Crystal record: Sr2PdAg (Fm-3m)

Sr2PdAg was modelled from Sr2PdAg (P21/m) by relaxing it anew from a structure of space group Fm-3m.

We optimised the atoms and lattice with plane-wave r2SCAN in VASP, keeping the symmetry. For comparison we relaxed it with PBEsol (VASP) and the machine-learned potential MACE-MPA-0.

Computing times, on virtual CPUs of a shared Intel Xeon server
Method | k-points | One run
r2SCAN (VASP) | 8×8×8 | not given
r2SCAN (GPAW) | 8×8×8 | 2.4 min on 2 CPUs
PBEsol (VASP) | 8×8×8 | not given
revTPSS (VASP) | 8×8×8 | not given
MACE-MPA-0 | n/a | under 1 s on 1 CPU
One run is the wall time to compute the 4-atom cell from scratch, at fixed geometry with those k-points, plus any analysis of its bands, orbitals and charges, which differs between methods.

The Fermi velocity is from interpolated bands, which at times puts it 10 to 20% too low. The density of states is a broadened average over interpolated bands, and can be 20% or more from the value at the Fermi level itself.

Cubic, Fm-3m (No. 225), with a = 7.598 Å
Sr 8c (1/4, 1/4, 1/4)
Pd 4a (0, 0, 0)
Ag 4b (0, 0, 1/2)

Property | Method and value
Formation energy (eV/atom) | r2SCAN gives −0.396, PBEsol gives −0.354, MACE-MPA-0 gives −0.413
Volume per atom (Å³) | r2SCAN gives 27.42, PBEsol gives 26.30, MACE-MPA-0 gives 28.23
Bulk modulus (GPa) | MACE-MPA-0 gives 30
Density of states at E_F (states/eV per atom) | r2SCAN gives 0.50, PBEsol gives 0.50
Mean Fermi velocity (10⁵ m/s) | r2SCAN gives 6.4, PBEsol gives 6.3

It has no band gap in r2SCAN.

At 0 K, MACE-MPA-0 finds no imaginary vibration in a supercell of 32 atoms. In r2SCAN another structure, of space group P21/m, lies 69 meV/atom lower.